Relaxed structures: In2Ga2P3As

Films of In2Ga2P3As with (11-20) faces were cut to different thicknesses. Each has the bulk's composition, and bare surfaces. Indices refer to the conventional cell of the ordered crystal (P3m1). The in-plane lattice was held at the bulk's, and all atoms relaxed.

In2Ga2P3As (P3m1), relaxed in HSE06:
{"group": "P3m1", "cell": {"a": 4.04, "c": 13.384}, "sites": [["As", "1a", 0, 0, 0.4216], ["Ga", "1a", 0, 0, 0.2381], ["Ga", "1c", "2/3", "1/3", 0.0055], ["In", "1a", 0, 0, 0.7592], ["In", "1c", "2/3", "1/3", 0.4999], ["P", "1a", 0, 0, 0.9504], ["P", "1c", "2/3", "1/3", 0.1838], ["P", "1c", "2/3", "1/3", 0.6895]]}

In2Ga2P3As (P3m1), relaxed in r2SCAN+D3(BJ):
{"group": "P3m1", "cell": {"a": 4.014, "c": 13.338}, "sites": [["As", "1a", 0, 0, 0.4205], ["Ga", "1a", 0, 0, 0.238], ["Ga", "1c", "2/3", "1/3", 0.0059], ["In", "1a", 0, 0, 0.7599], ["In", "1c", "2/3", "1/3", 0.4998], ["P", "1a", 0, 0, 0.951], ["P", "1c", "2/3", "1/3", 0.1837], ["P", "1c", "2/3", "1/3", 0.6892]]}

The (11-20) surface of In2Ga2P3As (P3m1), 4.0 Å film, relaxed in HSE06:
16
Lattice="13.3841 0 0 0 6.9982 0 0 0 15.0103" pbc="T T F"
As 7.805 3.474 6.08
P 4.329 5.806 6.202
P 0.815 3.653 6.475
P 10.99 5.713 6.506
Ga 9.967 3.729 7.122
In 6.648 5.54 7.12
In 3.19 3.842 7.227
Ga 13.166 5.566 7.247
In 3.19 0.343 7.783
Ga 13.166 2.067 7.763
Ga 9.967 0.23 7.889
In 6.648 2.041 7.89
P 0.815 0.154 8.536
P 10.99 2.213 8.504
P 4.329 2.307 8.809
As 7.805 6.973 8.93

The (11-20) surface of In2Ga2P3As (P3m1), 4.0 Å film, relaxed in PBEsol:
16
Lattice="13.3385 0 0 0 6.9633 0 0 0 15.0103" pbc="T T F"
As 7.784 3.472 6.065
P 4.32 5.761 6.188
P 0.811 3.647 6.464
P 10.952 5.675 6.495
Ga 9.931 3.701 7.131
In 6.624 5.517 7.146
In 3.177 3.816 7.248
Ga 13.117 5.549 7.256
In 3.177 0.334 7.763
Ga 13.117 2.067 7.754
Ga 9.931 0.219 7.879
In 6.624 2.035 7.865
P 0.811 0.166 8.546
P 10.952 2.194 8.516
P 4.32 2.28 8.822
As 7.784 6.953 8.945

The (11-20) surface of In2Ga2P3As (P3m1), 4.0 Å film, relaxed in r2SCAN:
16
Lattice="13.3921 0 0 0 6.9888 0 0 0 15.0103" pbc="T T F"
As 7.817 3.469 6.08
P 4.335 5.8 6.193
P 0.811 3.654 6.489
P 10.995 5.697 6.523
Ga 9.97 3.717 7.12
In 6.655 5.535 7.118
In 3.192 3.841 7.234
Ga 13.168 5.561 7.251
In 3.192 0.346 7.776
Ga 13.168 2.066 7.76
Ga 9.97 0.223 7.891
In 6.655 2.041 7.892
P 0.811 0.16 8.522
P 10.995 2.203 8.487
P 4.335 2.306 8.817
As 7.817 6.963 8.93

The (11-20) surface of In2Ga2P3As (P3m1), 4.0 Å film, relaxed in r2SCAN+D3(BJ):
16
Lattice="13.3387 0 0 0 6.9532 0 0 0 15.0103" pbc="T T F"
As 7.783 3.433 6.068
P 4.316 5.788 6.179
P 0.807 3.626 6.472
P 10.948 5.678 6.507
Ga 9.931 3.697 7.111
In 6.632 5.504 7.107
In 3.182 3.826 7.224
Ga 13.117 5.531 7.243
In 3.182 0.35 7.786
Ga 13.117 2.055 7.767
Ga 9.931 0.221 7.899
In 6.632 2.028 7.903
P 0.807 0.149 8.539
P 10.948 2.202 8.504
P 4.316 2.311 8.831
As 7.783 6.91 8.942

The (11-20) surface of In2Ga2P3As (P3m1), 6.0 Å film, relaxed in HSE06:
24
Lattice="13.3841 0 0 0 6.9982 0 0 0 17.0206" pbc="T T F"
As 7.782 3.273 6.113
P 4.18 6.022 6.2
P 0.672 3.409 6.424
P 10.96 5.91 6.455
In 6.579 5.488 6.677
In 3.1 3.859 6.787
Ga 9.993 3.835 6.911
Ga 13.163 5.481 6.977
P 0.801 0.027 8.51
P 10.966 2.318 8.51
Ga 0.021 2.391 8.51
P 4.293 2.389 8.51
In 6.912 2.439 8.51
Ga 10.277 6.942 8.51
In 3.449 6.957 8.51
As 7.766 6.956 8.51
Ga 13.163 5.481 10.044
Ga 9.993 3.835 10.11
In 3.1 3.859 10.234
In 6.579 5.488 10.344
P 0.672 3.409 10.596
P 10.96 5.91 10.566
P 4.18 6.022 10.82
As 7.782 3.273 10.907

The (11-20) surface of In2Ga2P3As (P3m1), 6.0 Å film, relaxed in PBEsol:
24
Lattice="13.3385 0 0 0 6.9633 0 0 0 17.0206" pbc="T T F"
As 7.761 3.248 6.113
P 4.163 6 6.195
P 0.659 3.386 6.42
P 10.921 5.885 6.45
In 6.555 5.455 6.7
In 3.082 3.844 6.808
Ga 9.958 3.819 6.932
Ga 13.113 5.45 6.999
P 0.8 0.038 8.51
P 10.937 2.298 8.51
Ga 0.024 2.392 8.51
P 4.286 2.365 8.51
In 6.891 2.449 8.51
In 3.436 6.903 8.51
As 7.754 6.934 8.51
Ga 10.253 6.898 8.51
Ga 13.113 5.45 10.022
Ga 9.958 3.819 10.089
In 3.082 3.844 10.212
In 6.555 5.455 10.32
P 0.659 3.386 10.601
P 10.921 5.885 10.57
P 4.163 6 10.825
As 7.761 3.248 10.908

The (11-20) surface of In2Ga2P3As (P3m1), 6.0 Å film, relaxed in r2SCAN:
24
Lattice="13.3921 0 0 0 6.9888 0 0 0 17.0206" pbc="T T F"
As 7.799 3.269 6.115
P 4.183 6.018 6.194
P 0.663 3.407 6.428
P 10.969 5.895 6.462
In 6.587 5.485 6.673
In 3.098 3.853 6.786
Ga 10.001 3.826 6.916
Ga 13.166 5.474 6.986
P 0.797 0.03 8.51
P 10.973 2.31 8.51
Ga 0.014 2.388 8.51
P 4.301 2.384 8.51
In 6.919 2.44 8.51
In 3.449 6.944 8.51
As 7.777 6.949 8.51
Ga 10.278 6.931 8.51
Ga 13.166 5.474 10.035
Ga 10.001 3.826 10.104
In 3.098 3.853 10.235
In 6.587 5.485 10.348
P 0.663 3.407 10.592
P 10.969 5.895 10.558
P 4.183 6.018 10.827
As 7.799 3.269 10.906

The (11-20) surface of In2Ga2P3As (P3m1), 6.0 Å film, relaxed in r2SCAN+D3(BJ):
24
Lattice="13.3387 0 0 0 6.9532 0 0 0 17.0206" pbc="T T F"
As 7.766 3.239 6.11
P 4.163 6 6.189
P 0.657 3.379 6.425
P 10.922 5.876 6.459
In 6.561 5.456 6.667
In 3.086 3.835 6.782
Ga 9.962 3.806 6.913
Ga 13.114 5.446 6.983
P 0.797 0.027 8.51
P 10.929 2.3 8.51
Ga 0.016 2.373 8.51
P 4.287 2.379 8.51
In 6.896 2.428 8.51
In 3.44 6.91 8.51
As 7.746 6.906 8.51
Ga 10.238 6.897 8.51
Ga 13.114 5.446 10.038
Ga 9.962 3.806 10.108
In 3.086 3.835 10.239
In 6.561 5.456 10.354
P 0.657 3.379 10.595
P 10.922 5.876 10.562
P 4.163 6 10.831
As 7.766 3.239 10.91

The (11-20) surface of In2Ga2P3As (P3m1), 8.0 Å film, relaxed in HSE06:
32
Lattice="13.3841 0 0 0 6.9982 0 0 0 19.0309" pbc="T T F"
As 7.807 3.321 6.017
P 4.175 5.964 6.138
P 0.646 3.455 6.474
P 10.946 5.874 6.538
In 6.563 5.467 6.728
In 3.061 3.873 6.891
Ga 9.956 3.823 7.018
Ga 13.124 5.481 7.14
In 6.821 2.385 8.284
In 3.388 6.984 8.346
P 10.959 2.313 8.543
P 4.255 2.369 8.508
Ga 13.38 2.36 8.471
As 7.736 6.962 8.508
Ga 10.22 6.984 8.488
P 0.783 0.035 8.559
P 0.783 3.534 10.472
As 7.736 3.463 10.523
Ga 10.22 3.485 10.543
P 10.959 5.812 10.488
P 4.255 5.868 10.523
Ga 13.38 5.859 10.56
In 3.388 3.485 10.685
In 6.821 5.884 10.747
Ga 13.124 1.982 11.891
Ga 9.956 0.324 12.013
In 3.061 0.374 12.139
In 6.563 1.968 12.303
P 10.946 2.375 12.493
P 0.646 6.954 12.557
P 4.175 2.465 12.893
As 7.807 6.821 13.014

The (11-20) surface of In2Ga2P3As (P3m1), 8.0 Å film, relaxed in PBEsol:
32
Lattice="13.3385 0 0 0 6.9633 0 0 0 19.0309" pbc="T T F"
As 7.788 3.299 6.014
P 4.163 5.939 6.137
P 0.634 3.434 6.485
P 10.903 5.848 6.553
In 6.539 5.428 6.76
In 3.042 3.866 6.925
Ga 9.916 3.804 7.043
Ga 13.071 5.448 7.172
In 6.797 2.386 8.281
In 3.377 6.937 8.35
P 4.244 2.35 8.515
P 10.929 2.294 8.546
Ga 0 2.353 8.487
As 7.717 6.935 8.52
Ga 10.189 6.947 8.506
P 0.783 0.044 8.562
P 0.783 3.525 10.469
As 7.717 3.453 10.511
Ga 10.189 3.466 10.525
Ga 0 5.835 10.544
P 4.244 5.831 10.516
P 10.929 5.775 10.485
In 3.377 3.455 10.681
In 6.797 5.868 10.75
Ga 13.071 1.967 11.859
Ga 9.916 0.322 11.988
In 3.042 0.384 12.106
In 6.539 1.947 12.27
P 10.903 2.366 12.478
P 0.634 6.916 12.546
P 4.163 2.458 12.894
As 7.788 6.781 13.017

The (11-20) surface of In2Ga2P3As (P3m1), 8.0 Å film, relaxed in r2SCAN:
32
Lattice="13.3921 0 0 0 6.9888 0 0 0 19.0309" pbc="T T F"
As 7.824 3.317 6.019
P 4.18 5.96 6.129
P 0.64 3.453 6.487
P 10.954 5.86 6.556
In 6.571 5.462 6.724
In 3.061 3.871 6.893
Ga 9.964 3.812 7.022
Ga 13.128 5.474 7.148
In 6.827 2.386 8.284
In 3.386 6.972 8.344
P 10.965 2.306 8.541
P 4.26 2.365 8.508
Ga 13.382 2.356 8.478
As 7.746 6.954 8.507
Ga 10.221 6.975 8.496
P 0.778 0.037 8.556
P 0.778 3.532 10.475
As 7.746 3.459 10.524
Ga 10.221 3.48 10.535
P 10.965 5.801 10.49
P 4.26 5.859 10.523
Ga 13.382 5.851 10.553
In 3.386 3.477 10.687
In 6.827 5.88 10.747
Ga 13.128 1.979 11.883
Ga 9.964 0.318 12.009
In 3.061 0.376 12.138
In 6.571 1.967 12.307
P 10.954 2.366 12.475
P 0.64 6.947 12.544
P 4.18 2.466 12.902
As 7.824 6.811 13.012

The (11-20) surface of In2Ga2P3As (P3m1), 8.0 Å film, relaxed in r2SCAN+D3(BJ):
32
Lattice="13.3387 0 0 0 6.9532 0 0 0 19.0309" pbc="T T F"
As 7.793 3.288 6.014
P 4.161 5.941 6.125
P 0.632 3.425 6.483
P 10.907 5.841 6.552
In 6.546 5.433 6.723
In 3.047 3.852 6.891
Ga 9.924 3.793 7.021
Ga 13.075 5.446 7.148
In 6.802 2.373 8.282
In 3.375 6.937 8.344
P 10.922 2.297 8.546
Ga 13.33 2.342 8.48
P 4.245 2.359 8.512
As 7.716 6.912 8.512
Ga 10.182 6.941 8.497
P 0.777 0.034 8.561
As 7.716 3.435 10.519
P 0.777 3.511 10.47
Ga 10.182 3.465 10.534
P 4.245 5.836 10.519
P 10.922 5.774 10.485
Ga 13.33 5.819 10.551
In 3.375 3.461 10.687
In 6.802 5.85 10.749
Ga 13.075 1.969 11.883
Ga 9.924 0.317 12.01
In 3.047 0.376 12.14
In 6.546 1.956 12.308
P 10.907 2.364 12.479
P 0.632 6.902 12.548
P 4.161 2.464 12.906
As 7.793 6.765 13.017

The (11-20) surface of In2Ga2P3As (P3m1), 10.1 Å film, relaxed in HSE06:
40
Lattice="13.3841 0 0 0 6.9982 0 0 0 21.0412" pbc="T T F"
As 7.811 3.298 6.011
P 4.147 5.976 6.125
P 0.614 3.441 6.513
In 6.547 5.453 6.641
P 10.935 5.886 6.563
In 3.036 3.876 6.837
Ga 9.942 3.834 7.031
Ga 13.104 5.475 7.156
In 6.826 2.39 8.296
P 4.255 2.351 8.417
In 3.364 6.974 8.362
As 7.742 6.97 8.382
Ga 13.357 2.365 8.534
Ga 10.221 6.979 8.531
P 0.77 0.046 8.565
P 10.944 2.311 8.57
P 0.744 3.5 10.521
In 3.337 3.472 10.521
As 7.735 3.463 10.521
Ga 10.211 3.518 10.521
Ga 0.01 5.844 10.521
P 10.969 5.844 10.521
P 4.19 5.867 10.521
In 6.739 5.866 10.521
P 0.77 0.046 12.477
P 10.944 2.311 12.471
Ga 13.357 2.365 12.508
Ga 10.221 6.979 12.511
P 4.255 2.351 12.624
In 6.826 2.39 12.745
In 3.364 6.974 12.68
As 7.742 6.97 12.659
Ga 13.104 5.475 13.885
Ga 9.942 3.834 14.011
In 3.036 3.876 14.205
In 6.547 5.453 14.401
P 0.614 3.441 14.528
P 10.935 5.886 14.478
P 4.147 5.976 14.916
As 7.811 3.298 15.03

The (11-20) surface of In2Ga2P3As (P3m1), 10.1 Å film, relaxed in PBEsol:
40
Lattice="13.3385 0 0 0 6.9633 0 0 0 21.0412" pbc="T T F"
As 7.79 3.27 6.019
P 4.133 5.955 6.13
P 0.602 3.42 6.525
P 10.892 5.859 6.578
In 6.521 5.412 6.673
In 3.018 3.87 6.874
Ga 9.899 3.817 7.065
Ga 13.05 5.44 7.195
In 6.804 2.39 8.307
P 4.245 2.332 8.425
In 3.35 6.928 8.37
As 7.726 6.941 8.389
Ga 13.313 2.359 8.547
Ga 10.192 6.941 8.548
P 0.767 0.055 8.575
P 10.911 2.294 8.581
In 3.324 3.446 10.521
P 0.74 3.486 10.521
As 7.72 3.452 10.521
Ga 10.186 3.503 10.521
Ga 0.015 5.816 10.521
P 4.176 5.833 10.521
In 6.714 5.846 10.521
P 10.94 5.812 10.521
P 0.767 0.055 12.466
P 10.911 2.294 12.46
Ga 13.313 2.359 12.494
Ga 10.192 6.941 12.493
P 4.245 2.332 12.616
In 6.804 2.39 12.735
In 3.35 6.928 12.671
As 7.726 6.941 12.652
Ga 13.05 5.44 13.846
Ga 9.899 3.817 13.976
In 3.018 3.87 14.167
In 6.521 5.412 14.369
P 0.602 3.42 14.516
P 10.892 5.859 14.463
P 4.133 5.955 14.911
As 7.79 3.27 15.022

The (11-20) surface of In2Ga2P3As (P3m1), 10.1 Å film, relaxed in r2SCAN:
40
Lattice="13.3921 0 0 0 6.9888 0 0 0 21.0412" pbc="T T F"
As 7.83 3.294 6.014
P 4.151 5.973 6.118
P 0.608 3.44 6.524
In 6.554 5.447 6.637
P 10.945 5.872 6.579
In 3.036 3.873 6.837
Ga 9.95 3.825 7.038
Ga 13.109 5.467 7.168
In 6.834 2.389 8.296
P 4.261 2.347 8.415
In 3.362 6.962 8.36
As 7.753 6.961 8.382
Ga 13.359 2.362 8.539
Ga 10.224 6.97 8.537
P 0.765 0.049 8.567
P 10.95 2.306 8.574
P 0.737 3.496 10.521
In 3.334 3.463 10.521
As 7.746 3.458 10.521
Ga 10.215 3.514 10.521
Ga 0.002 5.837 10.521
P 10.973 5.836 10.521
P 4.194 5.858 10.521
In 6.744 5.861 10.521
P 0.765 0.049 12.474
P 10.95 2.306 12.467
Ga 13.359 2.362 12.502
Ga 10.224 6.97 12.504
P 4.261 2.347 12.626
In 6.834 2.389 12.745
In 3.362 6.962 12.681
As 7.753 6.961 12.659
Ga 13.109 5.467 13.873
Ga 9.95 3.825 14.003
In 3.036 3.873 14.204
In 6.554 5.447 14.404
P 0.608 3.44 14.517
P 10.945 5.872 14.462
P 4.151 5.973 14.923
As 7.83 3.294 15.027

The (11-20) surface of In2Ga2P3As (P3m1), 10.1 Å film, relaxed in r2SCAN+D3(BJ):
40
Lattice="13.3387 0 0 0 6.9532 0 0 0 21.0412" pbc="T T F"
As 7.797 3.265 6.016
P 4.132 5.953 6.119
P 0.6 3.412 6.526
In 6.529 5.419 6.639
P 10.897 5.852 6.581
In 3.022 3.854 6.84
Ga 9.91 3.806 7.042
Ga 13.056 5.439 7.172
In 6.809 2.378 8.302
P 4.247 2.34 8.422
In 3.35 6.927 8.365
As 7.723 6.92 8.389
Ga 13.306 2.348 8.546
Ga 10.184 6.936 8.544
P 0.763 0.047 8.574
P 10.907 2.296 8.581
In 3.319 3.445 10.521
As 7.718 3.438 10.521
P 0.734 3.476 10.521
Ga 10.177 3.499 10.521
Ga 0.005 5.805 10.521
P 4.175 5.831 10.521
In 6.714 5.83 10.521
P 10.932 5.807 10.521
P 0.763 0.047 12.467
P 10.907 2.296 12.46
Ga 13.306 2.348 12.496
Ga 10.184 6.936 12.497
P 4.247 2.34 12.62
In 6.809 2.378 12.739
In 3.35 6.927 12.677
As 7.723 6.92 12.652
Ga 13.056 5.439 13.87
Ga 9.91 3.806 14
In 3.022 3.854 14.202
In 6.529 5.419 14.403
P 0.6 3.412 14.515
P 10.897 5.852 14.46
P 4.132 5.953 14.922
As 7.797 3.265 15.026
